Computed properties of NbOS (Pmn21)

This crystal was derived from TaOSe (Pmn21; itself made from NbO2 by substitution) by replacing Se by S, then replacing Ta by Nb.

How was it computed?
PBEsol: plane-wave DFT (VASP), gave the structure
MACE-MPA-0: machine-learned potential, relaxed for itself

Computing times, on virtual CPUs of a shared server
Method | k-points | One run
PBEsol (VASP) | 11×6×7 | 2.5 min on 1 CPU
SCAN (VASP) | 11×6×7 | 5.2 min on 2 CPUs
MACE-MPA-0 | n/a | under 1 s on 1 CPU
One run is the wall time to compute the 6-atom cell from scratch, at fixed geometry with those k-points, plus any analysis of its bands, orbitals and charges, which differs between methods.

A machine-learned potential finds that this structure, once disturbed, distorts and gains at least 12 meV per atom. The density of states is a broadened average over interpolated bands, and can be 20% or more from the value at the Fermi level itself. The formation energy's elemental references include the S8 molecule.

Where are the atoms?
The crystal is orthorhombic (Pmn21). Its primitive cell in POSCAR format:
NbOS
1.0
3.0914 0 0
0 5.6444 0
0 0 5.2962
O S Nb
2 2 2
Direct
0.5 0.5637 0.7687
0 0.4363 0.2687
0 0.0596 0.7146
0.5 0.9404 0.2146
0.5 0.3127 0.5167
0 0.6873 0.0167

What does the calculation predict?
Property | PBEsol | MACE-MPA-0
Formation energy (eV/atom) | −1.695 | n/a
Volume per atom (Å³) | 15.40 | 15.68
Density of states at E_F (states/eV per atom) | 0.50 | n/a

It has no band gap in PBEsol, and the states at the Fermi level are mainly Nb d.

What is known of its stability?
At 0 K, MACE-MPA-0 finds it unstable, with imaginary vibration at the zone centre (down to 90i cm⁻¹).